Computed properties of K10N3I (P-6m2)

This crystal was built from Li10N3Cl (P-6m2; itself made from Li10N3Br by substitution) by replacing Li by Ag, then replacing Ag by K, then replacing Cl by I.

Structure relaxed by PBEsol in the program VASP. Relaxed separately: the machine-learned potential PET-OMAD-S.

Computing times, on virtual CPUs of a shared server
Method | k-points | One run
PBEsol (VASP) | 3×3×6 | 3 min on 4 CPUs
r2SCAN (VASP) | 3×3×6 | 6.3 min on 6 CPUs
PET-OMAD-S | n/a | under 1 s on 1 CPU
One run is the wall time to compute the 14-atom cell from scratch, at fixed geometry with those k-points, plus any analysis of its bands, orbitals and charges, which differs between methods.

A machine-learned potential finds that this structure, once disturbed, distorts and gains at least 8 meV per atom. The formation energy's elemental references include the I2 molecule.

data_K10N3I
_symmetry_space_group_name_H-M 'P-6m2'
_symmetry_Int_Tables_number 187
_cell_length_a 10.373
_cell_length_b 10.373
_cell_length_c 5.446
_cell_angle_alpha 90
_cell_angle_beta 90
_cell_angle_gamma 120
loop_
_atom_site_label
_atom_site_fract_x
_atom_site_fract_y
_atom_site_fract_z
K1 0.0977 0.5488 0
K2 0.3446 0.1723 0
K3 0.1583 0.3167 0.5
K4 0 0 0
N1 0.1558 0.3117 0
I1 0.6667 0.3333 0.5

At 0 K, local-orbital PW91 in the program SIESTA finds a vibration that is very soft or unstable. In PBEsol it is unstable against its elements.

Property | PBEsol | PET-OMAD-S
Formation energy (eV/atom) | 0.170 | 0.171
Volume per atom (Å³) | 36.25 | 35.99
Highest TO phonon at Γ (cm⁻¹) | n/a | 266

It has no band gap in PBEsol. Local-orbital PW91 in the program SIESTA disagrees on the formation energy, giving −0.012 eV/atom.